Relaxed structures from a DFT study of La on Zr's site in ZrO2 (Pca21)

They can include metastable forms and reference structures, such as a clean host or a free molecule. Learned potentials proposed many of the starting structures, and made any amorphous part.

A periodic cell (LaO64Zr31, net moment 1 μB), relaxed in DD-RSH-CAM:
96
Lattice="10.5722 0 0 5.2861 -10.1442 0 5.2861 0 -10.1948" pbc="T T T"
Zr 16.013 -8.961 -10.179
Zr 13.421 -6.249 -10.186
Zr 10.736 -3.9 -10.172
Zr 15.997 -3.859 -10.162
Zr 8.07 -1.176 -10.186
Zr 13.341 -1.219 -10.167
La 10.628 -8.848 -10.148
Zr 18.531 -6.242 -10.121
O 14.674 -9.99 -8.914
O 12.019 -5.248 -8.929
O 17.284 -5.216 -8.869
O 9.338 -4.897 -8.891
O 14.682 -4.934 -8.904
O 6.766 -0.184 -8.852
O 11.98 -0.183 -8.918
O 19.825 -10.109 -8.805
O 8.734 -7.373 -8.484
O 16.639 -7.902 -8.426
O 13.984 -7.32 -8.416
O 6.014 -2.851 -8.39
O 11.298 -2.87 -8.409
O 13.949 -2.316 -8.423
O 8.66 -2.219 -8.398
O 11.388 -7.865 -8.143
Zr 13.064 -8.957 -7.592
Zr 18.33 -8.996 -7.636
Zr 15.691 -6.276 -7.617
Zr 10.391 -6.23 -7.595
Zr 7.769 -3.859 -7.622
Zr 13.049 -3.907 -7.625
Zr 5.116 -1.209 -7.608
Zr 10.398 -1.208 -7.647
O 14.421 -10.001 -6.353
O 6.466 -5.223 -6.36
O 14.391 -4.934 -6.364
O 11.759 -0.167 -6.384
O 9.113 -9.977 -6.31
O 11.749 -5.241 -6.341
O 9.104 -4.912 -6.347
O 6.464 -0.171 -6.333
O 7.2 -7.924 -5.87
O 7.189 -2.839 -5.859
O 4.54 -2.229 -5.858
O 9.838 -2.235 -5.859
O 9.844 -7.281 -5.832
O 15.14 -7.293 -5.84
O 12.48 -2.858 -5.846
O 12.538 -7.979 -5.73
Zr 10.731 -8.958 -5.079
Zr 16.026 -8.97 -5.094
Zr 8.107 -6.286 -5.086
Zr 13.376 -6.28 -5.06
Zr 5.454 -3.868 -5.108
Zr 10.728 -3.877 -5.076
Zr 8.092 -1.189 -5.077
Zr 13.367 -1.194 -5.074
O 12.024 -0.141 -3.855
O 9.397 -10.001 -3.792
O 14.677 -9.981 -3.824
O 6.749 -5.228 -3.839
O 12.03 -5.232 -3.792
O 9.388 -4.912 -3.811
O 14.672 -4.882 -3.829
O 6.737 -0.177 -3.806
O 6.016 -7.928 -3.296
O 11.297 -7.928 -3.282
O 8.678 -7.303 -3.33
O 13.976 -7.283 -3.289
O 6.016 -2.855 -3.323
O 11.307 -2.854 -3.293
O 3.358 -2.22 -3.296
O 8.671 -2.232 -3.331
Zr 5.191 -6.204 -2.673
Zr 13.031 -8.958 -2.572
Zr 7.796 -8.975 -2.541
Zr 10.407 -6.263 -2.537
Zr 7.772 -3.874 -2.542
Zr 13.015 -3.85 -2.534
Zr 5.129 -1.205 -2.522
Zr 10.403 -1.183 -2.524
O 14.303 -10.08 -1.333
O 6.48 -5.176 -1.322
O 9.122 -4.897 -1.267
O 1.283 -0.259 -1.335
O 6.435 -0.15 -1.264
O 9.134 -9.974 -1.248
O 11.745 -5.231 -1.246
O 3.838 -4.925 -1.233
O 7.3 -7.831 -0.859
O 4.528 -6.827 -0.782
O 7.183 -2.847 -0.774
O 4.538 -2.252 -0.765
O 9.848 -2.219 -0.752
O 12.567 -7.953 -0.748
O 9.911 -7.267 -0.75
O 1.928 -2.899 -0.726

A periodic cell (LaO64Zr31, charge +1), relaxed in HSE06:
96
Lattice="10.5722 0 0 5.2861 -10.1442 0 5.2861 0 -10.1948" pbc="T T T"
La 10.617 -8.772 -10.176
Zr 15.99 -3.843 -10.185
Zr 10.768 -3.89 -10.147
Zr 18.302 -6.422 -9.899
O 14.666 -9.944 -8.932
O 12.011 -5.248 -8.921
O 9.277 -4.883 -8.886
O 14.642 -4.879 -8.899
O 6.74 -0.152 -8.89
O 11.955 -0.145 -8.923
O 19.822 -10.072 -8.85
O 17.2 -5.138 -8.832
O 16.816 -7.706 -8.621
O 8.827 -7.415 -8.47
O 14.047 -7.302 -8.416
O 11.291 -2.871 -8.387
O 6.025 -2.804 -8.409
O 13.933 -2.254 -8.402
O 8.656 -2.162 -8.392
O 11.429 -7.829 -8.178
Zr 10.397 -1.177 -7.659
Zr 18.35 -9.018 -7.637
Zr 13.07 -8.945 -7.625
Zr 10.419 -6.186 -7.611
Zr 15.676 -6.215 -7.613
Zr 13.062 -3.88 -7.628
Zr 7.782 -3.821 -7.628
Zr 5.128 -1.177 -7.639
O 14.461 -9.962 -6.375
O 6.508 -5.22 -6.356
O 14.429 -4.894 -6.355
O 6.504 -0.166 -6.366
O 11.797 -0.168 -6.399
O 9.148 -9.941 -6.34
O 11.789 -5.241 -6.339
O 9.146 -4.872 -6.349
O 7.196 -7.915 -5.913
O 4.561 -2.191 -5.852
O 9.856 -2.202 -5.857
O 9.865 -7.251 -5.84
O 15.166 -7.26 -5.842
O 12.49 -2.862 -5.828
O 7.208 -2.838 -5.845
O 12.558 -7.98 -5.729
Zr 10.74 -8.951 -5.101
Zr 16.031 -8.97 -5.115
Zr 8.125 -6.267 -5.113
Zr 13.382 -6.268 -5.065
Zr 10.728 -3.872 -5.092
Zr 5.462 -3.844 -5.123
Zr 8.106 -1.169 -5.104
Zr 13.383 -1.185 -5.094
O 6.746 -5.233 -3.858
O 12.004 -0.159 -3.866
O 9.376 -9.981 -3.811
O 14.655 -9.955 -3.849
O 12.009 -5.249 -3.794
O 9.37 -4.887 -3.813
O 14.657 -4.842 -3.808
O 6.711 -0.2 -3.835
O 6.017 -7.953 -3.299
O 11.298 -7.938 -3.292
O 8.669 -7.285 -3.338
O 14.01 -7.272 -3.297
O 6.021 -2.874 -3.311
O 11.307 -2.876 -3.271
O 3.345 -2.211 -3.305
O 8.672 -2.207 -3.32
Zr 5.242 -6.19 -2.744
Zr 7.797 -8.977 -2.561
Zr 13.04 -8.966 -2.633
Zr 10.413 -6.253 -2.556
Zr 5.115 -1.22 -2.555
Zr 7.783 -3.866 -2.549
Zr 12.972 -3.846 -2.547
Zr 10.403 -1.149 -2.542
O 14.334 -10.036 -1.355
O 9.152 -9.983 -1.262
O 6.502 -5.211 -1.319
O 9.147 -4.876 -1.266
O 1.29 -0.244 -1.335
O 6.452 -0.211 -1.28
O 11.764 -5.258 -1.224
O 3.963 -5.155 -1.181
O 7.282 -7.823 -0.862
O 12.569 -8.024 -0.803
O 9.906 -7.268 -0.769
O 4.325 -6.528 -0.791
O 4.507 -2.325 -0.806
O 1.931 -2.911 -0.734
O 7.202 -2.872 -0.738
O 9.848 -2.179 -0.75
Zr 10.727 -8.988 -0.047
Zr 8.143 -6.237 -0.004
Zr 2.768 -1.163 -0.006
Zr 8.062 -1.194 -0.003

A periodic cell (LaO64Zr31, charge -1), relaxed in HSE06:
96
Lattice="10.5722 0 0 5.2861 -10.1442 0 5.2861 0 -10.1948" pbc="T T T"
Zr 16.018 -8.951 -10.191
La 10.639 -8.886 -10.151
Zr 16.023 -3.878 -10.183
Zr 13.342 -1.222 -10.171
O 14.652 -9.967 -8.909
O 11.99 -5.275 -8.931
O 17.288 -5.261 -8.908
O 9.337 -4.895 -8.926
O 14.655 -4.912 -8.919
O 11.962 -0.202 -8.918
O 19.802 -10.113 -8.801
O 6.771 -0.247 -8.82
O 8.725 -7.352 -8.469
O 16.606 -7.95 -8.375
O 13.963 -7.296 -8.402
O 5.996 -2.899 -8.356
O 11.288 -2.892 -8.384
O 13.937 -2.298 -8.384
O 8.661 -2.223 -8.375
O 11.371 -7.912 -8.098
Zr 15.697 -6.269 -7.651
Zr 10.397 -1.202 -7.656
Zr 13.07 -8.972 -7.596
Zr 18.333 -8.992 -7.65
Zr 10.392 -6.243 -7.619
Zr 7.761 -3.887 -7.649
Zr 13.043 -3.921 -7.645
Zr 5.118 -1.217 -7.607
O 14.443 -9.99 -6.353
O 6.498 -5.259 -6.37
O 11.782 -5.266 -6.353
O 9.135 -4.9 -6.37
O 14.429 -4.908 -6.38
O 11.787 -0.191 -6.381
O 9.143 -9.96 -6.322
O 6.492 -0.2 -6.32
O 7.221 -7.947 -5.843
O 9.857 -7.258 -5.808
O 15.147 -7.28 -5.844
O 7.21 -2.875 -5.836
O 12.501 -2.883 -5.823
O 4.559 -2.21 -5.818
O 9.855 -2.215 -5.835
O 12.556 -8.004 -5.704
Zr 10.738 -8.958 -5.089
Zr 16.03 -8.965 -5.099
Zr 8.099 -6.27 -5.087
Zr 13.383 -6.266 -5.085
Zr 5.457 -3.892 -5.107
Zr 10.737 -3.884 -5.088
Zr 8.094 -1.193 -5.083
Zr 13.375 -1.185 -5.085
O 11.996 -0.161 -3.856
O 9.367 -9.968 -3.805
O 14.654 -9.96 -3.824
O 6.727 -5.231 -3.839
O 12.001 -5.249 -3.814
O 9.362 -4.89 -3.824
O 14.636 -4.875 -3.848
O 6.717 -0.193 -3.797
O 11.273 -7.952 -3.259
O 5.998 -7.93 -3.292
O 8.663 -7.268 -3.304
O 13.927 -7.26 -3.289
O 5.992 -2.867 -3.292
O 11.275 -2.865 -3.285
O 3.345 -2.178 -3.267
O 8.647 -2.216 -3.306
Zr 7.774 -8.965 -2.553
Zr 13.032 -8.961 -2.557
Zr 10.409 -6.253 -2.552
Zr 5.115 -6.214 -2.585
Zr 7.758 -3.884 -2.557
Zr 13.036 -3.859 -2.548
Zr 5.123 -1.175 -2.531
Zr 10.403 -1.181 -2.532
O 14.308 -10.091 -1.335
O 9.158 -9.928 -1.259
O 6.498 -5.213 -1.296
O 11.79 -5.242 -1.275
O 9.148 -4.874 -1.283
O 3.846 -4.753 -1.294
O 1.313 -0.28 -1.343
O 6.459 -0.164 -1.259
O 7.334 -7.857 -0.835
O 4.51 -7.018 -0.838
O 7.193 -2.875 -0.753
O 12.538 -7.956 -0.728
O 9.927 -7.224 -0.721
O 1.923 -2.887 -0.698
O 4.577 -2.162 -0.71
O 9.859 -2.208 -0.719
Zr 8.124 -6.238 -0.013
Zr 13.373 -6.208 -0.038
Zr 5.429 -3.888 -0.014
Zr 2.799 -1.165 -0.001

A periodic cell (LaO64Zr31, atomic moments summing to 0.9 μB), relaxed in HSE06:
96
Lattice="10.5722 0 0 5.2861 -10.1442 0 5.2861 0 -10.1948" pbc="T T T"
Zr 16.014 -8.967 -10.194
La 10.636 -8.845 -10.166
Zr 10.742 -3.904 -10.183
Zr 16.001 -3.868 -10.18
Zr 13.341 -1.212 -10.183
Zr 18.534 -6.235 -10.134
O 14.646 -9.967 -8.923
O 11.995 -5.271 -8.932
O 17.255 -5.239 -8.878
O 9.308 -4.876 -8.903
O 14.653 -4.908 -8.91
O 6.74 -0.21 -8.861
O 11.956 -0.202 -8.923
O 19.805 -10.088 -8.825
O 8.716 -7.35 -8.458
O 16.617 -7.927 -8.398
O 13.965 -7.293 -8.389
O 6.001 -2.874 -8.372
O 11.284 -2.895 -8.383
O 13.936 -2.285 -8.395
O 8.647 -2.195 -8.373
O 11.363 -7.9 -8.117
Zr 10.396 -1.2 -7.66
Zr 13.062 -8.965 -7.608
Zr 18.324 -8.998 -7.647
Zr 15.684 -6.268 -7.629
Zr 10.391 -6.225 -7.617
Zr 7.764 -3.865 -7.637
Zr 13.049 -3.912 -7.637
Zr 5.114 -1.203 -7.624
O 14.45 -9.977 -6.364
O 6.498 -5.248 -6.368
O 9.136 -4.891 -6.36
O 14.422 -4.909 -6.368
O 11.789 -0.192 -6.387
O 9.143 -9.955 -6.332
O 11.78 -5.264 -6.349
O 6.497 -0.195 -6.342
O 7.212 -7.948 -5.844
O 9.859 -7.257 -5.811
O 15.156 -7.266 -5.812
O 7.209 -2.866 -5.834
O 12.496 -2.882 -5.823
O 4.556 -2.203 -5.835
O 9.854 -2.21 -5.839
O 12.556 -8.004 -5.706
Zr 10.735 -8.963 -5.096
Zr 16.028 -8.977 -5.107
Zr 8.109 -6.275 -5.1
Zr 13.375 -6.272 -5.075
Zr 5.455 -3.872 -5.124
Zr 10.731 -3.884 -5.093
Zr 8.098 -1.185 -5.092
Zr 13.373 -1.186 -5.092
O 6.725 -5.241 -3.853
O 11.995 -0.165 -3.858
O 9.368 -9.978 -3.807
O 14.646 -9.955 -3.834
O 11.999 -5.253 -3.805
O 9.358 -4.89 -3.82
O 14.64 -4.859 -3.837
O 6.71 -0.2 -3.812
O 5.995 -7.954 -3.266
O 11.279 -7.953 -3.261
O 8.658 -7.273 -3.304
O 13.957 -7.256 -3.262
O 6.001 -2.877 -3.302
O 11.291 -2.877 -3.275
O 3.344 -2.195 -3.278
O 8.657 -2.209 -3.307
Zr 5.182 -6.2 -2.683
Zr 7.788 -8.978 -2.552
Zr 13.03 -8.964 -2.585
Zr 10.404 -6.257 -2.553
Zr 7.767 -3.88 -2.557
Zr 13.012 -3.86 -2.553
Zr 5.123 -1.196 -2.539
Zr 10.402 -1.172 -2.543
O 14.326 -10.066 -1.342
O 9.158 -9.957 -1.26
O 11.773 -5.251 -1.256
O 6.512 -5.206 -1.322
O 9.15 -4.875 -1.275
O 1.306 -0.277 -1.336
O 6.46 -0.172 -1.269
O 3.868 -4.911 -1.246
O 7.325 -7.863 -0.828
O 4.55 -6.81 -0.759
O 12.583 -7.978 -0.721
O 9.929 -7.241 -0.725
O 1.945 -2.924 -0.707
O 7.199 -2.874 -0.748
O 4.553 -2.233 -0.746
O 9.865 -2.195 -0.729
Zr 8.131 -6.241 -0.008
Zr 2.791 -1.173 -0.005

A periodic cell (LaO64Zr31, charge +1), relaxed in DD-RSH-CAM:
96
Lattice="10.5722 0 0 5.2861 -10.1442 0 5.2861 0 -10.1948" pbc="T T T"
La 10.613 -8.77 -10.164
Zr 13.434 -6.242 -10.188
Zr 15.988 -3.835 -10.172
Zr 8.051 -1.161 -10.193
Zr 13.353 -1.198 -10.188
Zr 10.766 -3.889 -10.14
Zr 18.305 -6.423 -9.899
O 14.683 -9.961 -8.928
O 12.023 -5.234 -8.921
O 9.297 -4.894 -8.87
O 14.66 -4.894 -8.893
O 6.755 -0.135 -8.889
O 11.969 -0.139 -8.93
O 19.833 -10.084 -8.84
O 17.219 -5.127 -8.826
O 16.818 -7.703 -8.638
O 8.832 -7.426 -8.489
O 14.056 -7.319 -8.435
O 11.303 -2.859 -8.398
O 6.031 -2.798 -8.413
O 13.941 -2.272 -8.413
O 8.667 -2.181 -8.408
O 11.442 -7.809 -8.192
Zr 10.399 -1.185 -7.654
Zr 18.355 -9.021 -7.631
Zr 13.07 -8.938 -7.614
Zr 10.42 -6.193 -7.594
Zr 15.683 -6.224 -7.61
Zr 13.064 -3.879 -7.618
Zr 7.786 -3.818 -7.616
Zr 5.13 -1.181 -7.632
O 14.445 -9.976 -6.372
O 14.415 -4.91 -6.352
O 6.488 -0.154 -6.36
O 11.78 -0.157 -6.406
O 9.131 -9.96 -6.325
O 6.492 -5.212 -6.35
O 11.772 -5.229 -6.331
O 9.131 -4.883 -6.336
O 17.764 -7.907 -5.929
O 9.853 -7.268 -5.851
O 15.156 -7.28 -5.859
O 7.198 -2.828 -5.854
O 4.555 -2.204 -5.865
O 9.848 -2.214 -5.867
O 12.486 -2.856 -5.829
O 12.547 -7.962 -5.749
Zr 16.034 -8.967 -5.111
Zr 10.738 -8.95 -5.093
Zr 8.126 -6.277 -5.104
Zr 13.385 -6.272 -5.057
Zr 10.726 -3.869 -5.083
Zr 5.461 -3.846 -5.113
Zr 8.102 -1.175 -5.095
Zr 13.38 -1.192 -5.083
O 6.759 -5.227 -3.851
O 12.018 -0.147 -3.87
O 9.39 -9.992 -3.799
O 14.671 -9.971 -3.849
O 12.025 -5.235 -3.78
O 9.385 -4.896 -3.803
O 14.674 -4.859 -3.805
O 6.725 -0.182 -3.837
O 8.682 -7.299 -3.354
O 6.036 -7.94 -3.321
O 11.308 -7.924 -3.307
O 14.016 -7.287 -3.311
O 6.031 -2.863 -3.324
O 11.314 -2.865 -3.271
O 3.349 -2.219 -3.311
O 8.68 -2.216 -3.334
Zr 5.247 -6.194 -2.736
Zr 7.802 -8.973 -2.555
Zr 13.037 -8.961 -2.629
Zr 10.416 -6.256 -2.546
Zr 7.784 -3.861 -2.539
Zr 12.967 -3.832 -2.535
Zr 5.117 -1.223 -2.544
Zr 10.399 -1.155 -2.531
O 14.323 -10.041 -1.356
O 9.14 -9.991 -1.255
O 6.486 -5.191 -1.323
O 9.131 -4.888 -1.258
O 1.276 -0.225 -1.341
O 6.441 -0.196 -1.284
O 3.948 -5.162 -1.17
O 11.745 -5.237 -1.216
O 7.265 -7.798 -0.881
O 12.552 -7.999 -0.826
O 9.893 -7.281 -0.788
O 4.311 -6.526 -0.808
O 4.5 -2.335 -0.817
O 9.838 -2.189 -0.761
O 1.92 -2.891 -0.739
O 7.193 -2.858 -0.748
Zr 10.726 -8.983 -0.045

A periodic cell (LaO64Zr31, charge -1), relaxed in DD-RSH-CAM:
96
Lattice="10.5722 0 0 5.2861 -10.1442 0 5.2861 0 -10.1948" pbc="T T T"
Zr 16.016 -8.951 -10.179
La 10.637 -8.879 -10.153
Zr 16.024 -3.877 -10.172
Zr 8.086 -1.173 -10.186
Zr 13.334 -1.234 -10.16
O 14.665 -9.978 -8.903
O 12.007 -5.254 -8.935
O 17.305 -5.243 -8.902
O 9.353 -4.91 -8.927
O 14.673 -4.923 -8.92
O 11.976 -0.188 -8.917
O 19.809 -10.129 -8.795
O 6.785 -0.229 -8.819
O 8.737 -7.367 -8.484
O 16.613 -7.939 -8.379
O 13.973 -7.301 -8.412
O 6.005 -2.881 -8.363
O 11.295 -2.874 -8.394
O 13.947 -2.313 -8.391
O 8.665 -2.227 -8.376
O 11.384 -7.895 -8.122
Zr 13.072 -8.959 -7.591
Zr 18.331 -8.988 -7.643
Zr 15.7 -6.27 -7.643
Zr 10.396 -6.245 -7.611
Zr 7.763 -3.88 -7.639
Zr 13.04 -3.915 -7.637
Zr 5.121 -1.22 -7.592
Zr 10.399 -1.202 -7.647
O 6.48 -5.241 -6.369
O 11.763 -5.246 -6.35
O 9.119 -4.911 -6.37
O 14.413 -4.916 -6.383
O 11.774 -0.173 -6.384
O 9.128 -9.969 -6.311
O 14.425 -9.995 -6.346
O 6.478 -0.178 -6.313
O 7.215 -7.935 -5.853
O 15.141 -7.286 -5.853
O 9.85 -7.269 -5.818
O 7.203 -2.86 -5.842
O 12.493 -2.87 -5.826
O 4.556 -2.215 -5.82
O 9.85 -2.218 -5.839
O 12.538 -7.979 -5.726
Zr 10.736 -8.952 -5.076
Zr 16.028 -8.961 -5.093
Zr 8.098 -6.273 -5.084
Zr 13.382 -6.266 -5.08
Zr 5.457 -3.887 -5.101
Zr 10.733 -3.878 -5.079
Zr 8.093 -1.191 -5.074
Zr 13.373 -1.188 -5.075
O 14.653 -4.893 -3.852
O 12.014 -0.148 -3.864
O 9.385 -9.983 -3.793
O 14.67 -9.976 -3.819
O 6.741 -5.224 -3.843
O 12.015 -5.238 -3.81
O 9.377 -4.905 -3.824
O 6.732 -0.177 -3.789
O 6.008 -7.928 -3.303
O 11.282 -7.943 -3.263
O 8.675 -7.282 -3.319
O 13.934 -7.276 -3.308
O 5.997 -2.862 -3.299
O 11.279 -2.861 -3.289
O 3.351 -2.192 -3.271
O 8.649 -2.228 -3.315
Zr 5.117 -6.224 -2.585
Zr 7.756 -3.887 -2.552
Zr 7.781 -8.964 -2.549
Zr 13.033 -8.955 -2.547
Zr 10.413 -6.259 -2.544
Zr 13.036 -3.858 -2.536
Zr 5.125 -1.184 -2.518
Zr 10.403 -1.192 -2.53
O 14.297 -10.11 -1.332
O 9.144 -9.946 -1.25
O 6.479 -5.203 -1.303
O 11.778 -5.236 -1.268
O 9.133 -4.894 -1.285
O 3.833 -4.762 -1.292
O 1.305 -0.279 -1.349
O 6.444 -0.155 -1.254
O 7.323 -7.84 -0.856
O 4.487 -7.034 -0.862
O 7.186 -2.869 -0.765
O 12.531 -7.952 -0.732
O 9.916 -7.245 -0.732
O 1.914 -2.879 -0.702
O 4.569 -2.177 -0.715
O 9.851 -2.219 -0.725
Zr 8.127 -6.244 -0.005
Zr 13.37 -6.213 -0.031
Zr 5.428 -3.886 -0.008

A periodic cell (LaO64Zr31, atomic moments summing to 0.9 μB), relaxed in DD-RSH-CAM:
96
Lattice="10.5722 0 0 5.2861 -10.1442 0 5.2861 0 -10.1948" pbc="T T T"
Zr 16.016 -8.964 -10.186
La 10.631 -8.853 -10.159
Zr 10.74 -3.905 -10.18
Zr 15.999 -3.862 -10.166
Zr 8.075 -1.174 -10.191
Zr 13.342 -1.218 -10.176
Zr 18.535 -6.237 -10.128
O 14.662 -9.979 -8.919
O 12.006 -5.255 -8.937
O 17.272 -5.228 -8.871
O 9.327 -4.891 -8.895
O 14.669 -4.921 -8.909
O 6.753 -0.192 -8.857
O 11.969 -0.189 -8.926
O 19.815 -10.104 -8.818
O 8.729 -7.364 -8.477
O 16.628 -7.916 -8.411
O 13.974 -7.302 -8.4
O 6.008 -2.864 -8.374
O 11.294 -2.88 -8.398
O 13.944 -2.304 -8.408
O 8.654 -2.206 -8.38
O 11.378 -7.877 -8.143
Zr 10.397 -1.204 -7.653
Zr 13.061 -8.959 -7.6
Zr 18.326 -8.997 -7.644
Zr 15.688 -6.271 -7.622
Zr 10.391 -6.229 -7.603
Zr 7.767 -3.863 -7.626
Zr 13.047 -3.91 -7.632
Zr 5.113 -1.206 -7.615
O 14.434 -9.988 -6.36
O 6.481 -5.233 -6.365
O 9.12 -4.902 -6.351
O 14.406 -4.92 -6.368
O 11.774 -0.176 -6.393
O 9.127 -9.969 -6.32
O 11.762 -5.248 -6.344
O 6.48 -0.177 -6.337
O 7.206 -7.935 -5.858
O 9.85 -7.271 -5.823
O 15.148 -7.275 -5.821
O 7.201 -2.855 -5.842
O 12.489 -2.871 -5.83
O 4.551 -2.212 -5.842
O 9.85 -2.218 -5.844
O 12.539 -7.979 -5.731
Zr 10.734 -8.961 -5.085
Zr 16.029 -8.973 -5.102
Zr 8.109 -6.281 -5.093
Zr 13.378 -6.274 -5.066
Zr 5.456 -3.871 -5.115
Zr 10.731 -3.879 -5.081
Zr 8.096 -1.186 -5.084
Zr 13.371 -1.191 -5.082
O 6.735 -5.236 -3.851
O 12.01 -0.152 -3.864
O 9.382 -9.991 -3.796
O 14.663 -9.973 -3.833
O 12.017 -5.242 -3.793
O 9.374 -4.902 -3.816
O 14.657 -4.876 -3.836
O 6.725 -0.183 -3.81
O 6.008 -7.944 -3.28
O 11.289 -7.939 -3.269
O 8.671 -7.29 -3.32
O 13.967 -7.273 -3.276
O 6.006 -2.869 -3.311
O 11.297 -2.869 -3.276
O 3.349 -2.207 -3.281
O 8.665 -2.221 -3.32
Zr 5.185 -6.205 -2.681
Zr 13.029 -8.962 -2.577
Zr 7.767 -3.878 -2.551
Zr 7.793 -8.977 -2.547
Zr 10.403 -6.26 -2.542
Zr 13.012 -3.854 -2.537
Zr 5.125 -1.201 -2.528
Zr 10.4 -1.18 -2.533
O 14.312 -10.08 -1.344
O 9.146 -9.967 -1.253
O 6.494 -5.191 -1.331
O 9.132 -4.892 -1.273
O 1.295 -0.269 -1.341
O 6.447 -0.161 -1.268
O 11.757 -5.237 -1.247
O 3.851 -4.916 -1.239
O 7.309 -7.844 -0.849
O 4.539 -6.819 -0.774
O 7.189 -2.864 -0.763
O 12.575 -7.963 -0.734
O 9.918 -7.256 -0.735
O 1.935 -2.908 -0.711
O 4.545 -2.238 -0.749
O 9.854 -2.209 -0.737
Zr 8.135 -6.247 0
